Relaxed structures: In2O3

In In2O3, every In atom was replaced by Al or Ti. Each began in the structure of In2O3, and the atoms and the lattice relaxed within its symmetry.

Ti2O3 (R-3c), held on the lattice of In2O3, relaxed in PBE (Quantum ESPRESSO):
{"group": "R-3c", "cell": {"a": 5.565, "c": 14.721}, "sites": [["O", "18e", 0, 0.2929, 0.75], ["Ti", "12c", 0, 0, 0.167]]}
